CeNi3B2 (P6/mmm)

CeNi3B2 was built from CeCo3B2 (P6/mmm) by replacing Co by Ni.

VASP relaxed the cell in PBEsol, with PBE PAW potentials (B, Ni, Ce), a 520 eV cutoff, Gaussian smearing of 0.1 eV. A copy was also relaxed with the machine-learned potential PET-OMat-S and r2SCAN (GPAW).

Computing times, on virtual CPUs of a shared Intel Xeon server
Method | k-points | One run
PBEsol (VASP) | 8×8×12 | not given
r2SCAN (GPAW) | 8×8×12 | 3.4 min on 8 CPUs
RPA@r2SCAN (VASP) | n/a | not given
PET-OMat-S | n/a | under 1 s on 1 CPU
One run is the wall time to compute the 6-atom cell from scratch, at fixed geometry with those k-points, plus any analysis of its bands, orbitals and charges, which differs between methods. The RPA's time for a cell covers about twenty starts of its program, on the primitive cell and several k-meshes, which count as one run.

A machine-learned potential finds that this structure, once disturbed, distorts and gains at least 15 meV per atom. The properties listed below are for a state with no moment on Ni. The density of states is a broadened average over interpolated bands, and can be 20% or more from the value at the Fermi level itself.

The crystal is hexagonal (P6/mmm). Its primitive cell in JSON:
{"lattice_angstrom": [[-2.5539, 4.4235, 0.0], [-2.5539, -4.4235, 0.0], [0.0, 0.0, 2.9444]], "species": ["B", "B", "Ni", "Ni", "Ni", "Ce"], "fractional": [[0.3333, 0.6667, 0.0], [0.6667, 0.3333, 0.0], [0.5, 0.0, 0.5], [0.5, 0.5, 0.5], [0.0, 0.5, 0.5], [0.0, 0.0, 0.0]]}

At 0 K, PET-OMat-S finds it unstable, with imaginary vibration in a supercell of 48 atoms (down to 123i cm⁻¹). The RPA's numerical error is about 5 meV per atom in a crystal with a clear gap and 15 in one without, or at times three times that, so it doesn't resolve smaller differences. Its formation energies count from magnetic elements whose own energies can be 0.1 to 0.2 eV per atom off. In RPA@r2SCAN (VASP), at the PBEsol geometry and so with some strain energy, this crystal's formation energy from the elements is −0.349 eV/atom.

Property | Method and value
Formation energy (eV/atom) | PBEsol gives −0.395, PET-OMat-S gives −0.372, r2SCAN gives −0.360
Volume per atom (Å³) | PBEsol gives 11.09, PET-OMat-S gives 11.47, r2SCAN gives 11.32
Bulk modulus (GPa) | PET-OMat-S gives 169
Density of states at E_F (states/eV per atom) | PBEsol gives 1.38, r2SCAN gives 1.33

It has no band gap in PBEsol, and the states at the Fermi level are mainly Ce f and Ni d.